Relaxed structures: IrSi

Shear strain was applied to IrSi between [100] and [010]. The strain is the decrease of the right angle between them, in hundredths of a radian. Only the atoms relaxed in the strained cells.

IrSi (Pnma), relaxed in PBE (our DFT code):
{"group": "Pnma", "cell": {"a": 5.575, "b": 3.271, "c": 6.312}, "sites": [["Ir", "4c", 0.0022, 0.25, 0.7948], ["Si", "4c", 0.1822, 0.25, 0.437]]}

IrSi (Pnma), +2.25% shear strain between [100] and [010], relaxed in PBE (our DFT code):
{"group": "P2_1/c", "cell": {"a": 3.271, "b": 6.313, "c": 5.576, "beta": 91.29}, "sites": [["Ir", "4e", 0.2482, 0.2052, 0.9983], ["Si", "4e", 0.2479, 0.5629, 0.818]]}

IrSi (Pnma), +4.5% shear strain between [100] and [010], relaxed in PBE (our DFT code):
{"group": "P2_1/c", "cell": {"a": 3.272, "b": 6.313, "c": 5.577, "beta": 92.58}, "sites": [["Ir", "4e", 0.2462, 0.2052, 0.9996], ["Si", "4e", 0.2455, 0.5626, 0.8185]]}

IrSi (Pnma), +6.75% shear strain between [100] and [010], relaxed in PBE (our DFT code):
{"group": "P2_1/c", "cell": {"a": 3.273, "b": 6.313, "c": 5.579, "beta": 93.87}, "sites": [["Ir", "4e", 0.2439, 0.2053, 0.0017], ["Si", "4e", 0.2427, 0.5621, 0.8194]]}

IrSi (Pnma), +6.75% shear strain between [100] and [010], relaxed in r2SCAN (VASP):
{"group": "P2_1/c", "cell": {"a": 3.254, "b": 6.282, "c": 5.554, "beta": 93.87}, "sites": [["Ir", "4e", 0.2429, 0.2055, 0.0021], ["Si", "4e", 0.2429, 0.5619, 0.8199]]}
